Relaxed structures from a DFT study of interstitial Pt in TiO2 (P42/mnm)

They can include metastable forms and reference structures, such as a clean host or a free molecule. Learned potentials proposed many of the starting structures, and made any amorphous part.

A periodic cell (O52PtTi26, charge +3, net moment 1 μB), relaxed in HSE06:
79
Lattice="9.1927 0 -2.9531 0 4.5963 -8.8593 4.5963 9.1927 0" pbc="T T T"
Ti 6.892 7.015 -10.395
O 8.269 10.038 -10.354
O 10.152 12.906 -10.384
O 8.235 5.494 -10.289
O 10.116 8.36 -10.319
Ti 11.492 11.385 -10.281
Pt 2.299 4.605 -8.862
Ti 4.998 4.597 -8.877
Ti 9.313 4.645 -8.884
O 6.053 6.049 -8.852
O 10.615 6.022 -8.893
O 1.211 6.235 -8.87
O 3.209 7.801 -8.862
O 7.815 7.817 -8.864
Ti 4.599 9.202 -8.86
O 5.985 10.599 -8.859
O 7.98 12.164 -8.852
O 12.38 12.365 -8.865
Ti 9.228 9.153 -8.81
O 10.585 10.605 -8.837
O 3.615 5.406 -7.542
O 0.853 3.712 -7.408
O 8.306 5.511 -7.39
Ti 6.986 6.944 -7.371
O 5.511 8.325 -7.386
O 10.109 8.307 -7.38
O 8.278 10.027 -7.357
O 3.703 10.072 -7.374
Ti 6.929 11.313 -7.356
Ti 11.608 11.506 -7.395
O 5.573 3.743 -7.34
Ti 2.268 7.075 -7.339
O 12.93 10.086 -7.348
Ti 9.108 4.583 -5.964
O 3.179 3.181 -5.937
O 7.807 3.195 -5.901
Ti 4.557 4.54 -5.899
O 5.967 6.04 -5.927
O 10.596 6.019 -5.932
O 3.22 7.806 -5.903
O 7.79 7.784 -5.883
Ti 4.645 9.14 -5.918
O 6.009 10.575 -5.882
O 10.578 10.608 -5.917
Ti 9.276 9.218 -5.849
O 5.456 3.714 -4.468
O 10.106 3.776 -4.457
O 3.7 5.498 -4.456
Ti 6.844 6.887 -4.5
O 12.812 10.06 -4.478
Ti 2.292 2.301 -4.427
Ti 6.778 2.294 -4.423
O 0.89 3.71 -4.441
O 8.277 5.495 -4.436
Ti 2.341 6.907 -4.367
Ti 11.402 6.86 -4.446
O 5.492 8.305 -4.408
O 10.08 8.293 -4.425
O 8.303 10.092 -4.421
O 6.007 1.441 -2.95
O 3.184 3.228 -2.981
O 7.799 3.197 -2.979
Ti 9.159 4.648 -3.005
O 5.973 5.996 -2.96
O 10.571 5.987 -2.951
O 12.332 7.756 -2.964
Ti 4.629 9.249 -2.963
O 1.418 1.428 -2.927
Ti 4.546 4.662 -2.945
O 3.229 7.763 -2.935
O 7.771 7.781 -2.92
Ti 9.069 9.152 -2.929
Ti 13.388 9.21 -2.939
O 3.743 0.902 -1.455
Ti 2.266 2.491 -1.505
O 5.49 3.731 -1.489
O 3.682 5.478 -1.479
Ti 6.93 6.727 -1.526
O 5.577 8.397 -1.321

A periodic cell (O52PtTi26, charge +2), relaxed in HSE06:
79
Lattice="9.1927 0 -2.9531 0 4.5963 -8.8593 4.5963 9.1927 0" pbc="T T T"
Ti 6.895 7.008 -10.379
O 10.129 12.884 -10.374
O 8.262 5.498 -10.284
O 10.109 8.35 -10.313
O 8.282 10.04 -10.345
Ti 11.489 11.372 -10.278
Ti 4.959 4.583 -8.875
Ti 9.253 4.591 -8.863
O 10.615 6 -8.88
O 1.206 6.231 -8.887
O 7.808 7.801 -8.857
Ti 4.594 9.187 -8.851
O 5.986 10.597 -8.859
Pt 2.293 4.606 -8.849
O 6.066 6.027 -8.843
O 3.213 7.787 -8.846
Ti 9.175 9.193 -8.799
O 10.585 10.59 -8.83
O 7.977 12.173 -8.821
O 12.316 12.383 -8.832
O 3.621 5.418 -7.532
Ti 6.997 6.894 -7.355
O 5.508 8.311 -7.381
O 10.099 8.304 -7.377
O 8.272 10.032 -7.356
O 3.708 10.077 -7.359
Ti 6.83 11.422 -7.352
Ti 11.586 11.488 -7.376
O 5.556 3.745 -7.33
O 8.293 5.502 -7.342
Ti 11.498 6.913 -7.335
Ti 2.25 7.048 -7.315
O 12.937 10.087 -7.347
O 5.297 12.73 -7.239
O 3.165 3.2 -5.924
O 7.809 3.178 -5.888
Ti 4.585 4.565 -5.88
Ti 9.163 4.556 -5.92
O 5.968 6.031 -5.91
O 10.598 6.01 -5.926
O 3.211 7.796 -5.9
O 7.791 7.781 -5.871
Ti 4.675 9.127 -5.914
Ti 9.231 9.236 -5.882
O 6.033 10.541 -5.866
O 10.58 10.616 -5.912
O 5.454 3.707 -4.452
Ti 6.899 6.878 -4.46
O 10.097 8.287 -4.457
O 12.828 10.049 -4.473
Ti 2.31 2.309 -4.422
Ti 6.802 2.305 -4.426
O 0.883 3.683 -4.412
O 10.118 3.76 -4.446
O 3.704 5.503 -4.444
O 8.29 5.487 -4.421
Ti 11.394 6.893 -4.444
O 5.491 8.287 -4.402
O 8.317 10.105 -4.432
O 6.079 1.407 -2.967
O 3.165 3.248 -2.977
O 7.805 3.201 -2.966
Ti 9.218 4.587 -3.005
O 12.322 7.76 -2.955
Ti 4.621 9.23 -2.97
O 1.436 1.395 -2.92
Ti 4.521 4.665 -2.935
O 5.982 5.995 -2.944
O 10.583 5.988 -2.942
O 3.227 7.757 -2.935
O 7.774 7.794 -2.921
Ti 9.137 9.197 -2.941
Ti 13.421 9.204 -2.935
O 3.908 1.059 -1.607
Ti 2.364 2.35 -1.489
O 5.488 3.714 -1.485
O 3.69 5.478 -1.462
Ti 6.949 6.736 -1.527
O 5.574 8.381 -1.309

A periodic cell (O52PtTi26, charge +4), relaxed in DD-RSH-CAM:
79
Lattice="9.1927 0 -2.9531 0 4.5963 -8.8593 4.5963 9.1927 0" pbc="T T T"
Ti 6.889 7.009 -10.396
O 8.275 10.033 -10.352
O 10.15 12.922 -10.378
O 8.237 5.481 -10.295
O 10.111 8.367 -10.323
Ti 11.496 11.392 -10.284
Pt 2.298 4.6 -8.862
Ti 5.008 4.604 -8.868
O 10.613 6.045 -8.888
O 6.047 6.06 -8.858
O 1.238 6.234 -8.866
O 3.2 7.812 -8.865
O 7.815 7.817 -8.863
Ti 4.599 9.202 -8.86
O 5.992 10.586 -8.857
O 7.953 12.163 -8.856
O 12.408 12.356 -8.878
Ti 9.286 4.707 -8.838
Ti 9.241 9.136 -8.813
O 10.596 10.609 -8.836
O 1.004 3.825 -7.545
O 3.59 5.39 -7.549
O 8.33 5.512 -7.422
Ti 6.949 6.985 -7.37
O 5.512 8.333 -7.384
O 10.111 8.311 -7.371
O 8.293 10.021 -7.352
O 3.702 10.065 -7.375
O 12.93 10.087 -7.351
Ti 6.952 11.282 -7.351
Ti 11.591 11.51 -7.398
O 5.571 3.743 -7.343
Ti 2.27 7.102 -7.339
Ti 9.105 4.58 -5.956
O 3.191 3.16 -5.933
O 7.802 3.199 -5.906
Ti 4.553 4.521 -5.882
O 5.972 6.041 -5.937
O 10.601 6.027 -5.926
O 3.223 7.806 -5.903
O 7.786 7.777 -5.89
Ti 4.624 9.161 -5.911
Ti 9.277 9.222 -5.855
O 5.998 10.595 -5.893
O 10.585 10.606 -5.911
O 0.896 3.726 -4.455
O 5.454 3.714 -4.464
O 10.093 3.783 -4.464
O 3.7 5.485 -4.455
Ti 11.445 6.826 -4.452
Ti 6.836 6.885 -4.507
O 12.814 10.061 -4.474
Ti 2.29 2.298 -4.425
Ti 6.795 2.289 -4.417
O 8.276 5.492 -4.445
Ti 2.344 6.902 -4.368
O 5.491 8.316 -4.41
O 10.057 8.291 -4.394
O 8.297 10.073 -4.407
O 3.194 3.207 -2.969
O 7.792 3.196 -2.98
Ti 4.565 4.642 -2.951
Ti 9.152 4.668 -3.001
O 5.97 5.996 -2.961
O 10.573 5.99 -2.95
O 12.339 7.747 -2.957
Ti 9.089 9.083 -2.974
Ti 4.628 9.259 -2.98
O 1.406 1.449 -2.931
O 5.984 1.452 -2.936
O 3.225 7.763 -2.924
O 7.774 7.758 -2.922
Ti 13.379 9.206 -2.945
Ti 2.244 2.522 -1.512
O 5.491 3.74 -1.487
O 3.681 5.472 -1.481
Ti 6.926 6.7 -1.524
O 3.59 0.788 -1.317
O 5.6 8.415 -1.317

A periodic cell (O52PtTi26, charge +3, net moment 1 μB), relaxed in DD-RSH-CAM:
79
Lattice="9.1927 0 -2.9531 0 4.5963 -8.8593 4.5963 9.1927 0" pbc="T T T"
Ti 6.894 7.011 -10.393
O 8.276 10.037 -10.355
O 10.144 12.905 -10.372
O 8.242 5.495 -10.302
O 10.11 8.362 -10.318
Ti 11.49 11.389 -10.283
Pt 2.298 4.603 -8.862
Ti 4.987 4.617 -8.881
Ti 9.295 4.648 -8.877
O 6.061 6.049 -8.856
O 10.617 6.028 -8.894
O 1.236 6.244 -8.87
O 3.2 7.811 -8.863
O 7.809 7.816 -8.862
Ti 4.599 9.202 -8.861
O 5.992 10.589 -8.858
O 7.955 12.156 -8.852
O 12.372 12.362 -8.863
Ti 9.222 9.154 -8.811
O 10.59 10.6 -8.837
O 3.616 5.407 -7.546
O 0.845 3.711 -7.405
O 5.563 3.746 -7.353
O 8.309 5.511 -7.393
Ti 6.973 6.947 -7.365
O 5.505 8.326 -7.382
O 10.103 8.308 -7.377
O 8.284 10.026 -7.354
O 3.704 10.071 -7.373
Ti 6.929 11.308 -7.352
Ti 11.589 11.501 -7.389
Ti 2.261 7.081 -7.342
O 12.931 10.087 -7.347
Ti 9.114 4.589 -5.962
O 3.178 3.174 -5.937
O 7.803 3.194 -5.905
Ti 4.564 4.54 -5.899
O 5.973 6.04 -5.925
O 10.6 6.021 -5.931
O 3.213 7.808 -5.904
O 7.786 7.782 -5.885
Ti 4.636 9.149 -5.914
Ti 9.27 9.213 -5.852
O 6.014 10.573 -5.882
O 10.584 10.608 -5.911
O 5.455 3.714 -4.469
O 10.1 3.777 -4.461
O 3.705 5.494 -4.457
Ti 6.85 6.894 -4.487
Ti 11.414 6.857 -4.452
O 12.823 10.057 -4.465
Ti 2.294 2.302 -4.428
Ti 6.798 2.299 -4.427
O 0.886 3.714 -4.447
O 8.282 5.494 -4.439
Ti 2.338 6.902 -4.38
O 5.488 8.308 -4.407
O 10.076 8.293 -4.422
O 8.307 10.087 -4.416
O 6.015 1.443 -2.952
O 3.179 3.23 -2.981
O 7.795 3.203 -2.978
Ti 9.164 4.647 -3.004
O 5.98 5.995 -2.959
O 10.576 5.988 -2.953
O 12.324 7.755 -2.96
Ti 4.623 9.251 -2.964
O 1.419 1.436 -2.927
Ti 4.556 4.654 -2.95
O 3.222 7.763 -2.937
O 7.769 7.775 -2.919
Ti 9.088 9.149 -2.938
Ti 13.398 9.189 -2.935
O 3.75 0.901 -1.458
Ti 2.266 2.496 -1.51
O 5.489 3.733 -1.49
O 3.688 5.477 -1.482
Ti 6.935 6.721 -1.522
O 5.575 8.396 -1.318

A periodic cell (O52PtTi26, charge +2), relaxed in DD-RSH-CAM:
79
Lattice="9.1927 0 -2.9531 0 4.5963 -8.8593 4.5963 9.1927 0" pbc="T T T"
Ti 6.9 7.008 -10.379
O 10.122 12.891 -10.359
O 8.268 5.493 -10.3
O 10.106 8.349 -10.314
O 8.284 10.039 -10.343
Ti 11.486 11.373 -10.281
Pt 2.297 4.602 -8.853
Ti 4.959 4.611 -8.871
Ti 9.25 4.592 -8.867
O 10.616 6.009 -8.883
O 1.243 6.236 -8.885
O 3.213 7.796 -8.851
O 7.807 7.8 -8.854
Ti 4.595 9.189 -8.853
O 5.987 10.591 -8.854
O 6.071 6.03 -8.845
Ti 9.178 9.184 -8.795
O 10.588 10.588 -8.833
O 7.95 12.16 -8.821
O 12.315 12.372 -8.831
O 3.616 5.411 -7.544
O 5.498 8.313 -7.377
O 10.099 8.303 -7.377
O 8.278 10.032 -7.354
O 3.707 10.074 -7.361
Ti 11.577 11.486 -7.374
O 5.549 3.745 -7.344
O 8.294 5.5 -7.343
Ti 6.994 6.895 -7.347
Ti 11.503 6.906 -7.339
Ti 2.243 7.056 -7.325
O 12.935 10.082 -7.341
Ti 6.833 11.405 -7.348
O 5.302 12.735 -7.234
O 3.166 3.19 -5.922
O 7.806 3.178 -5.894
Ti 4.585 4.556 -5.882
Ti 9.159 4.56 -5.92
O 5.972 6.028 -5.91
O 10.602 6.01 -5.926
O 3.206 7.796 -5.899
O 7.787 7.779 -5.873
Ti 4.665 9.13 -5.913
Ti 9.232 9.231 -5.881
O 6.032 10.542 -5.863
O 10.582 10.614 -5.904
O 5.455 3.71 -4.458
Ti 6.893 6.886 -4.458
Ti 11.395 6.892 -4.453
O 10.095 8.29 -4.456
O 12.837 10.046 -4.457
Ti 2.305 2.306 -4.424
Ti 6.814 2.305 -4.426
O 0.88 3.694 -4.415
O 10.112 3.759 -4.445
O 3.71 5.496 -4.447
O 8.291 5.488 -4.42
O 5.486 8.294 -4.398
O 8.318 10.097 -4.43
O 6.075 1.418 -2.968
O 3.167 3.247 -2.983
O 7.802 3.204 -2.965
Ti 9.213 4.598 -3.006
O 12.318 7.759 -2.955
Ti 4.621 9.24 -2.968
O 1.436 1.407 -2.921
Ti 4.534 4.664 -2.932
O 5.99 5.995 -2.946
O 10.582 5.989 -2.945
O 3.223 7.76 -2.935
O 7.772 7.782 -2.917
Ti 9.137 9.195 -2.938
Ti 13.424 9.178 -2.935
O 3.898 1.051 -1.61
Ti 2.363 2.375 -1.495
O 5.491 3.715 -1.485
O 3.698 5.477 -1.468
Ti 6.955 6.729 -1.516
O 5.576 8.384 -1.298
